Relaxed structures: Mg2Cd3HgTe6

One point defect at a time was put into Mg2Cd3HgTe6: Mg vacancy (site 2 of 2); Cd vacancy (site 1 of 3). The perfect cell has 36 atoms. Its lattice was held, and the atoms relaxed.

Mg2Cd3HgTe6 (P3m1), relaxed in BEEF-vdW (VASP):
{"group": "P3m1", "cell": {"a": 4.701, "c": 22.961}, "sites": [["Cd", "1a", 0, 0, 0.0016], ["Cd", "1a", 0, 0, 0.5007], ["Cd", "1c", "2/3", "1/3", 0.3319], ["Hg", "1c", "2/3", "1/3", 0.8313], ["Mg", "1b", "1/3", "2/3", 0.168], ["Mg", "1b", "1/3", "2/3", 0.6673], ["Te", "1a", 0, 0, 0.3749], ["Te", "1a", 0, 0, 0.8759], ["Te", "1b", "1/3", "2/3", 0.0447], ["Te", "1b", "1/3", "2/3", 0.5439], ["Te", "1c", "2/3", "1/3", 0.2056], ["Te", "1c", "2/3", "1/3", 0.7042]]}

Mg2Cd3HgTe6 (P3m1), relaxed in r2SCAN+D3(BJ)-ATM (our DFT code):
{"group": "P3m1", "cell": {"a": 4.601, "c": 22.445}, "sites": [["Cd", "1a", 0, 0, 0.4994], ["Cd", "1a", 0, 0, 0.9992], ["Cd", "1b", "1/3", "2/3", 0.6677], ["Hg", "1b", "1/3", "2/3", 0.168], ["Mg", "1c", "2/3", "1/3", 0.3322], ["Mg", "1c", "2/3", "1/3", 0.8323], ["Te", "1a", 0, 0, 0.1249], ["Te", "1a", 0, 0, 0.6251], ["Te", "1b", "1/3", "2/3", 0.2944], ["Te", "1b", "1/3", "2/3", 0.7938], ["Te", "1c", "2/3", "1/3", 0.4565], ["Te", "1c", "2/3", "1/3", 0.9565]]}

A neutral Mg vacancy (site 2 of 2) in Mg2Cd3HgTe6 (P3m1), 36-atom cell, relaxed in r2SCAN (our DFT code):
{"group": "P31m", "cell": {"a": 8.006, "c": 22.564}, "sites": [["Cd", "3c", 0, 0.3228, 0.0059], ["Cd", "3c", 0, 0.3339, 0.4978], ["Cd", "3c", 0, 0.6668, 0.3257], ["Hg", "3c", 0, 0.6672, 0.8341], ["Mg", "1a", 0, 0, 0.6675], ["Mg", "2b", "1/3", "2/3", 0.1707], ["Mg", "2b", "1/3", "2/3", 0.6675], ["Te", "1a", 0, 0, 0.0546], ["Te", "1a", 0, 0, 0.5424], ["Te", "2b", "1/3", "2/3", 0.0437], ["Te", "2b", "1/3", "2/3", 0.5427], ["Te", "3c", 0, 0.3326, 0.8779], ["Te", "3c", 0, 0.3332, 0.3724], ["Te", "3c", 0, 0.6664, 0.7069], ["Te", "3c", 0, 0.6814, 0.2022]]}

A neutral Mg vacancy (site 2 of 2) in Mg2Cd3HgTe6 (P3m1), 36-atom cell, relaxed in PBEsol (our DFT code):
{"group": "P31m", "cell": {"a": 7.941, "c": 22.37}, "sites": [["Cd", "3c", 0, 0.321, 0.0073], ["Cd", "3c", 0, 0.334, 0.4964], ["Cd", "3c", 0, 0.6674, 0.3243], ["Hg", "3c", 0, 0.6668, 0.8354], ["Mg", "1a", 0, 0, 0.667], ["Mg", "2b", "1/3", "2/3", 0.1723], ["Mg", "2b", "1/3", "2/3", 0.6671], ["Te", "1a", 0, 0, 0.0584], ["Te", "1a", 0, 0, 0.5407], ["Te", "2b", "1/3", "2/3", 0.0442], ["Te", "2b", "1/3", "2/3", 0.5412], ["Te", "3c", 0, 0.3322, 0.8794], ["Te", "3c", 0, 0.3339, 0.3708], ["Te", "3c", 0, 0.6664, 0.7082], ["Te", "3c", 0, 0.6919, 0.2005]]}

A neutral Mg vacancy (site 2 of 2) in Mg2Cd3HgTe6 (P3m1), 36-atom cell, relaxed in BEEF-vdW (VASP):
{"group": "P31m", "cell": {"a": 8.142, "c": 22.961}, "sites": [["Cd", "3c", 0, 0.3214, 0.007], ["Cd", "3c", 0, 0.3339, 0.498], ["Cd", "3c", 0, 0.6661, 0.3253], ["Hg", "3c", 0, 0.6675, 0.833], ["Mg", "1a", 0, 0, 0.6669], ["Mg", "2b", "1/3", "2/3", 0.171], ["Mg", "2b", "1/3", "2/3", 0.6669], ["Te", "1a", 0, 0, 0.0575], ["Te", "1a", 0, 0, 0.5428], ["Te", "2b", "1/3", "2/3", 0.0449], ["Te", "2b", "1/3", "2/3", 0.543], ["Te", "3c", 0, 0.3325, 0.8788], ["Te", "3c", 0, 0.3326, 0.3724], ["Te", "3c", 0, 0.6665, 0.7051], ["Te", "3c", 0, 0.6787, 0.2016]]}

A neutral Mg vacancy (site 2 of 2) in Mg2Cd3HgTe6 (P3m1), 36-atom cell, relaxed in r2SCAN+D3(BJ)-ATM (our DFT code):
{"group": "P31m", "cell": {"a": 7.969, "c": 22.445}, "sites": [["Cd", "3c", 0, 0.3215, 0.0066], ["Cd", "3c", 0, 0.3339, 0.4974], ["Cd", "3c", 0, 0.6675, 0.325], ["Hg", "3c", 0, 0.667, 0.8344], ["Mg", "1a", 0, 0, 0.6675], ["Mg", "2b", "1/3", "2/3", 0.1709], ["Mg", "2b", "1/3", "2/3", 0.6675], ["Te", "1a", 0, 0, 0.0569], ["Te", "1a", 0, 0, 0.5422], ["Te", "2b", "1/3", "2/3", 0.0438], ["Te", "2b", "1/3", "2/3", 0.5426], ["Te", "3c", 0, 0.3323, 0.8785], ["Te", "3c", 0, 0.3338, 0.3719], ["Te", "3c", 0, 0.6664, 0.7071], ["Te", "3c", 0, 0.6848, 0.2011]]}

A neutral Cd vacancy (site 1 of 3) in Mg2Cd3HgTe6 (P3m1), 36-atom cell, relaxed in r2SCAN (our DFT code):
{"group": "P31m", "cell": {"a": 8.006, "c": 22.564}, "sites": [["Cd", "1a", 0, 0, 0.4999], ["Cd", "2b", "1/3", "2/3", 0.0059], ["Cd", "2b", "1/3", "2/3", 0.5], ["Cd", "3c", 0, 0.3337, 0.3293], ["Hg", "3c", 0, 0.3171, 0.8369], ["Mg", "3c", 0, 0.6665, 0.6698], ["Mg", "3c", 0, 0.6678, 0.1615], ["Te", "1a", 0, 0, 0.3736], ["Te", "1a", 0, 0, 0.8898], ["Te", "2b", "1/3", "2/3", 0.3738], ["Te", "2b", "1/3", "2/3", 0.8763], ["Te", "3c", 0, 0.3324, 0.7088], ["Te", "3c", 0, 0.3343, 0.2033], ["Te", "3c", 0, 0.6665, 0.5443], ["Te", "3c", 0, 0.6877, 0.0375]]}

A neutral Cd vacancy (site 1 of 3) in Mg2Cd3HgTe6 (P3m1), 36-atom cell, relaxed in PBEsol (our DFT code):
{"group": "P31m", "cell": {"a": 7.941, "c": 22.37}, "sites": [["Cd", "1a", 0, 0, 0.4995], ["Cd", "2b", "1/3", "2/3", 0.0068], ["Cd", "2b", "1/3", "2/3", 0.4995], ["Cd", "3c", 0, 0.3337, 0.3287], ["Hg", "3c", 0, 0.3163, 0.8392], ["Mg", "3c", 0, 0.666, 0.6705], ["Mg", "3c", 0, 0.6681, 0.1593], ["Te", "1a", 0, 0, 0.373], ["Te", "1a", 0, 0, 0.894], ["Te", "2b", "1/3", "2/3", 0.3733], ["Te", "2b", "1/3", "2/3", 0.8772], ["Te", "3c", 0, 0.3317, 0.7111], ["Te", "3c", 0, 0.3346, 0.2027], ["Te", "3c", 0, 0.6665, 0.5438], ["Te", "3c", 0, 0.694, 0.0345]]}

A neutral Cd vacancy (site 1 of 3) in Mg2Cd3HgTe6 (P3m1), 36-atom cell, relaxed in BEEF-vdW (VASP):
{"group": "P31m", "cell": {"a": 8.142, "c": 22.961}, "sites": [["Cd", "1a", 0, 0, 0.5], ["Cd", "2b", "1/3", "2/3", 0.007], ["Cd", "2b", "1/3", "2/3", 0.5001], ["Cd", "3c", 0, 0.3339, 0.3288], ["Hg", "3c", 0, 0.3155, 0.8358], ["Mg", "3c", 0, 0.6667, 0.6693], ["Mg", "3c", 0, 0.6676, 0.1622], ["Te", "1a", 0, 0, 0.3734], ["Te", "1a", 0, 0, 0.8916], ["Te", "2b", "1/3", "2/3", 0.3737], ["Te", "2b", "1/3", "2/3", 0.8771], ["Te", "3c", 0, 0.3325, 0.707], ["Te", "3c", 0, 0.3344, 0.2026], ["Te", "3c", 0, 0.6666, 0.5447], ["Te", "3c", 0, 0.6909, 0.0391]]}

A neutral Cd vacancy (site 1 of 3) in Mg2Cd3HgTe6 (P3m1), 36-atom cell, relaxed in r2SCAN+D3(BJ)-ATM (our DFT code):
{"group": "P31m", "cell": {"a": 7.969, "c": 22.445}, "sites": [["Cd", "1a", 0, 0, 0.4999], ["Cd", "2b", "1/3", "2/3", 0.0061], ["Cd", "2b", "1/3", "2/3", 0.5], ["Cd", "3c", 0, 0.3338, 0.3289], ["Hg", "3c", 0, 0.3157, 0.8376], ["Mg", "3c", 0, 0.6663, 0.6702], ["Mg", "3c", 0, 0.6683, 0.1607], ["Te", "1a", 0, 0, 0.3734], ["Te", "1a", 0, 0, 0.8921], ["Te", "2b", "1/3", "2/3", 0.3737], ["Te", "2b", "1/3", "2/3", 0.8764], ["Te", "3c", 0, 0.3321, 0.7094], ["Te", "3c", 0, 0.3348, 0.2027], ["Te", "3c", 0, 0.6665, 0.5445], ["Te", "3c", 0, 0.6912, 0.0366]]}
